Relaxed structures: Ru2CoNi2Al5

One point defect at a time was put into Ru2CoNi2Al5: Co vacancy; Ni vacancy (14-fold site). The perfect cell has 40 atoms. Its lattice was held, and the atoms relaxed.

Ru2CoNi2Al5 (P4mm), relaxed in r2SCAN+rVV10:
{"group": "P4mm", "cell": {"a": 2.942, "c": 14.163}, "sites": [["Al", "1a", 0, 0, 0.0038], ["Al", "1a", 0, 0, 0.1989], ["Al", "1a", 0, 0, 0.3977], ["Al", "1a", 0, 0, 0.5996], ["Al", "1a", 0, 0, 0.7998], ["Co", "1b", 0.5, 0.5, 0.1053], ["Ni", "1b", 0.5, 0.5, 0.296], ["Ni", "1b", 0.5, 0.5, 0.6996], ["Ru", "1b", 0.5, 0.5, 0.4982], ["Ru", "1b", 0.5, 0.5, 0.9011]]}

A neutral Co vacancy in Ru2CoNi2Al5 (P4mm), 40-atom cell, spin-polarized, relaxed in r2SCAN:
{"group": "I4mm", "cell": {"a": 5.897, "c": 28.378}, "sites": [["Al", "8c", 0.247, 0.247, 0.6513], ["Al", "8c", 0.249, 0.249, 0.3497], ["Al", "8c", 0.2498, 0.2498, 0.0514], ["Al", "8c", 0.2498, 0.2498, 0.2476], ["Al", "8c", 0.25, 0.25, 0.9502], ["Co", "2a", 0, 0, 0.197], ["Co", "4b", 0, 0.5, 0.1974], ["Ni", "2a", 0, 0, 0.1021], ["Ni", "2a", 0, 0, 0.4], ["Ni", "2a", 0, 0, 0.6008], ["Ni", "2a", 0, 0, 0.9003], ["Ni", "4b", 0, 0.5, 0.1029], ["Ni", "4b", 0, 0.5, 0.4001], ["Ru", "2a", 0, 0, 0.0009], ["Ru", "2a", 0, 0, 0.2994], ["Ru", "2a", 0, 0, 0.5005], ["Ru", "2a", 0, 0, 0.8002], ["Ru", "4b", 0, 0.5, 0.0011], ["Ru", "4b", 0, 0.5, 0.2986]]}

A neutral Co vacancy in Ru2CoNi2Al5 (P4mm), 40-atom cell, spin-polarized, relaxed in PBEsol:
{"group": "I4mm", "cell": {"a": 5.887, "c": 28.353}, "sites": [["Al", "8c", 0.2461, 0.2461, 0.6513], ["Al", "8c", 0.2488, 0.2488, 0.3499], ["Al", "8c", 0.2493, 0.2493, 0.7474], ["Al", "8c", 0.2498, 0.2498, 0.0516], ["Al", "8c", 0.25, 0.25, 0.9501], ["Co", "2a", 0, 0, 0.197], ["Co", "4b", 0, 0.5, 0.1974], ["Ni", "2a", 0, 0, 0.1023], ["Ni", "2a", 0, 0, 0.4], ["Ni", "2a", 0, 0, 0.6007], ["Ni", "2a", 0, 0, 0.9003], ["Ni", "4b", 0, 0.5, 0.103], ["Ni", "4b", 0, 0.5, 0.4], ["Ru", "2a", 0, 0, 0.001], ["Ru", "2a", 0, 0, 0.2992], ["Ru", "2a", 0, 0, 0.5005], ["Ru", "2a", 0, 0, 0.8003], ["Ru", "4b", 0, 0.5, 0.0011], ["Ru", "4b", 0, 0.5, 0.2985]]}

A neutral Co vacancy in Ru2CoNi2Al5 (P4mm), 40-atom cell, spin-polarized, relaxed in r2SCAN+rVV10:
{"group": "I4mm", "cell": {"a": 5.883, "c": 28.325}, "sites": [["Al", "8c", 0.2467, 0.2467, 0.6513], ["Al", "8c", 0.2489, 0.2489, 0.3498], ["Al", "8c", 0.2497, 0.2497, 0.0515], ["Al", "8c", 0.2499, 0.2499, 0.7475], ["Al", "8c", 0.25, 0.25, 0.9502], ["Co", "2a", 0, 0, 0.197], ["Co", "4b", 0, 0.5, 0.1974], ["Ni", "2a", 0, 0, 0.1022], ["Ni", "2a", 0, 0, 0.4], ["Ni", "2a", 0, 0, 0.6008], ["Ni", "2a", 0, 0, 0.9003], ["Ni", "4b", 0, 0.5, 0.1028], ["Ni", "4b", 0, 0.5, 0.4001], ["Ru", "2a", 0, 0, 0.0009], ["Ru", "2a", 0, 0, 0.2994], ["Ru", "2a", 0, 0, 0.5005], ["Ru", "2a", 0, 0, 0.8003], ["Ru", "4b", 0, 0.5, 0.0011], ["Ru", "4b", 0, 0.5, 0.2986]]}

A neutral Ni vacancy (14-fold site) in Ru2CoNi2Al5 (P4mm), 40-atom cell, relaxed in r2SCAN:
{"group": "I4mm", "cell": {"a": 5.897, "c": 28.378}, "sites": [["Al", "8c", 0.2462, 0.2462, 0.6501], ["Al", "8c", 0.2476, 0.2476, 0.5515], ["Al", "8c", 0.2484, 0.2484, 0.9504], ["Al", "8c", 0.2494, 0.2494, 0.248], ["Al", "8c", 0.2499, 0.2499, 0.35], ["Co", "2a", 0, 0, 0.1969], ["Co", "2a", 0, 0, 0.6989], ["Co", "4b", 0, 0.5, 0.1965], ["Ni", "2a", 0, 0, 0.1022], ["Ni", "2a", 0, 0, 0.3999], ["Ni", "2a", 0, 0, 0.9004], ["Ni", "4b", 0, 0.5, 0.102], ["Ni", "4b", 0, 0.5, 0.4003], ["Ru", "2a", 0, 0, 0.0015], ["Ru", "2a", 0, 0, 0.2994], ["Ru", "2a", 0, 0, 0.4993], ["Ru", "2a", 0, 0, 0.7999], ["Ru", "4b", 0, 0.5, 0.0016], ["Ru", "4b", 0, 0.5, 0.2993]]}

A neutral Ni vacancy (14-fold site) in Ru2CoNi2Al5 (P4mm), 40-atom cell, relaxed in PBEsol:
{"group": "I4mm", "cell": {"a": 5.887, "c": 28.353}, "sites": [["Al", "8c", 0.2458, 0.2458, 0.6501], ["Al", "8c", 0.2467, 0.2467, 0.5519], ["Al", "8c", 0.2482, 0.2482, 0.9503], ["Al", "8c", 0.2491, 0.2491, 0.2476], ["Al", "8c", 0.2499, 0.2499, 0.3501], ["Co", "2a", 0, 0, 0.1968], ["Co", "2a", 0, 0, 0.6991], ["Co", "4b", 0, 0.5, 0.1965], ["Ni", "2a", 0, 0, 0.1022], ["Ni", "2a", 0, 0, 0.3999], ["Ni", "2a", 0, 0, 0.9003], ["Ni", "4b", 0, 0.5, 0.102], ["Ni", "4b", 0, 0.5, 0.4003], ["Ru", "2a", 0, 0, 0.0017], ["Ru", "2a", 0, 0, 0.2994], ["Ru", "2a", 0, 0, 0.4991], ["Ru", "2a", 0, 0, 0.7998], ["Ru", "4b", 0, 0.5, 0.0017], ["Ru", "4b", 0, 0.5, 0.2993]]}

A neutral Ni vacancy (14-fold site) in Ru2CoNi2Al5 (P4mm), 40-atom cell, relaxed in r2SCAN+rVV10:
{"group": "I4mm", "cell": {"a": 5.883, "c": 28.325}, "sites": [["Al", "8c", 0.2459, 0.2459, 0.65], ["Al", "8c", 0.2473, 0.2473, 0.5516], ["Al", "8c", 0.2483, 0.2483, 0.9503], ["Al", "8c", 0.2493, 0.2493, 0.2479], ["Al", "8c", 0.2499, 0.2499, 0.3501], ["Co", "2a", 0, 0, 0.1969], ["Co", "2a", 0, 0, 0.6989], ["Co", "4b", 0, 0.5, 0.1966], ["Ni", "2a", 0, 0, 0.1022], ["Ni", "2a", 0, 0, 0.4], ["Ni", "2a", 0, 0, 0.9003], ["Ni", "4b", 0, 0.5, 0.1019], ["Ni", "4b", 0, 0.5, 0.4003], ["Ru", "2a", 0, 0, 0.0016], ["Ru", "2a", 0, 0, 0.2994], ["Ru", "2a", 0, 0, 0.4992], ["Ru", "2a", 0, 0, 0.7999], ["Ru", "4b", 0, 0.5, 0.0016], ["Ru", "4b", 0, 0.5, 0.2993]]}
